Relaxed structures: SiSn

One point defect at a time was put into SiSn: Sn vacancy (site 2 of 5); Si-on-Sn antisite (site 3 of 5); O interstitial. The perfect cell has 30 atoms. Its lattice was held, and the atoms relaxed.

SiSn (Cm), relaxed in PBEsol (VASP):
{"group": "Cm", "cell": {"a": 7.307, "b": 4.219, "c": 17.573, "beta": 97.97}, "sites": [["Si", "2a", 0.0539, 0, 0.1616], ["Si", "2a", 0.2994, 0, 0.8983], ["Si", "2a", 0.344, 0.5, 0.5318], ["Si", "2a", 0.4537, 0, 0.3609], ["Si", "2a", 0.4986, 0, 0.4958], ["Sn", "2a", 0.1036, 0, 0.3108], ["Sn", "2a", 0.1496, 0.5, 0.9488], ["Sn", "2a", 0.2038, 0.5, 0.1113], ["Sn", "2a", 0.2501, 0, 0.7504], ["Sn", "2a", 0.3934, 0.5, 0.6804]]}

A neutral Sn vacancy (site 2 of 5) in SiSn (Cm), 30-atom cell, relaxed in PBEsol (VASP):
29
Lattice="0 7.3072 0 6.3282 -3.6536 0 -2.1094 -1.2179 -17.403" pbc="T T T"
Sn 4.207 -2.423 -16.573
Sn 2.117 1.198 -16.573
Sn 0.019 4.88 -16.584
Si -0.001 0.002 -15.645
Si 4.231 0.005 -15.633
Si 2.113 3.649 -15.645
Sn -0.011 0.005 -13.054
Sn 2.11 3.638 -13.054
Sn 4.232 0.006 -13.038
Sn 2.102 -1.224 -11.732
Sn 0.009 2.43 -11.705
Sn 4.22 2.443 -11.705
Si 2.101 -1.225 -9.106
Si -0.004 2.429 -9.091
Si 4.213 2.432 -9.091
Si 4.211 -2.407 -8.428
Si 2.132 1.194 -8.428
Si -0.036 4.849 -8.423
Si 4.208 -2.284 -6.056
Si 2.237 1.129 -6.056
Si -0.148 4.784 -6.048
Si 4.206 -0.01 -5.323
Sn -0.01 -0.005 -5.22
Sn 2.102 3.644 -5.22
Si 0.002 0.008 -2.608
Si 2.119 3.648 -2.608
Sn 2.466 -1.014 -2.082
Sn 5.984 -1.004 -2.061
Sn 4.234 2.028 -2.061

A neutral Si-on-Sn antisite (site 3 of 5) in SiSn (Cm), 30-atom cell, relaxed in PBEsol (VASP):
30
Lattice="0 7.3072 0 6.3282 -3.6536 0 -2.1094 -1.2179 -17.403" pbc="T T T"
Sn 4.218 -2.4 -16.447
Sn 2.14 1.199 -16.447
Sn -0.03 4.854 -16.446
Si -0.001 0.001 -15.617
Si 2.109 3.653 -15.617
Si 4.219 0 -15.416
Sn 0 0.002 -13.045
Si 4.219 0 -13.029
Sn 2.111 3.653 -13.045
Sn 2.229 -1.149 -11.938
Sn 4.221 2.297 -11.937
Sn -0.119 2.507 -11.937
Si 2.128 -1.207 -9.33
Si -0.018 2.447 -9.329
Si 4.22 2.414 -9.329
Si 4.219 -2.442 -8.668
Si 2.104 1.221 -8.668
Si 0.005 4.874 -8.659
Si 4.219 -2.445 -6.307
Si 2.102 1.222 -6.307
Si 0.008 4.876 -6.295
Sn 0 0.005 -5.399
Sn 4.215 -0.002 -5.422
Sn 2.114 3.651 -5.399
Si 0 0.011 -2.788
Si 4.208 -0.006 -2.804
Si 2.119 3.648 -2.788
Sn 2.096 -1.226 -1.896
Sn 4.234 2.424 -1.896
Sn -0.003 2.455 -1.896

A neutral O interstitial in SiSn (Cm), 30-atom cell, relaxed in PBEsol (VASP):
31
Lattice="0 7.3072 0 6.3282 -3.6536 0 -2.1094 -1.2179 -17.403" pbc="T T T"
Sn 2.165 1.14 -16.566
Sn 4.285 -2.464 -16.532
Sn 0.043 4.853 -16.516
Si 2.164 3.58 -15.751
Si 0.053 -0.029 -15.62
Si 4.275 -0.037 -15.63
Sn 2.165 3.42 -13.208
Sn 4.285 -0.132 -13.051
Sn 0.043 -0.126 -13.043
Sn 2.164 -1.479 -12.007
Sn 0.08 2.319 -11.836
Sn 4.249 2.312 -11.839
Si 2.166 -1.569 -9.445
Si 0.014 2.527 -9.252
Si 4.319 2.524 -9.255
O 2.169 0.052 -9.122
Si 4.326 -2.442 -8.663
Si 0.007 4.868 -8.656
Si 2.167 1.591 -8.525
Si 4.27 -2.352 -6.314
Si 0.06 4.96 -6.306
Si 2.165 1.365 -6.205
Sn 0.049 0.092 -5.43
Sn 4.281 0.085 -5.441
Sn 2.166 3.791 -5.367
Si 0.054 0.031 -2.835
Si 4.274 0.015 -2.849
Si 2.167 3.708 -2.787
Sn 4.277 2.444 -1.98
Sn 0.056 2.465 -1.956
Sn 2.162 -1.167 -1.934
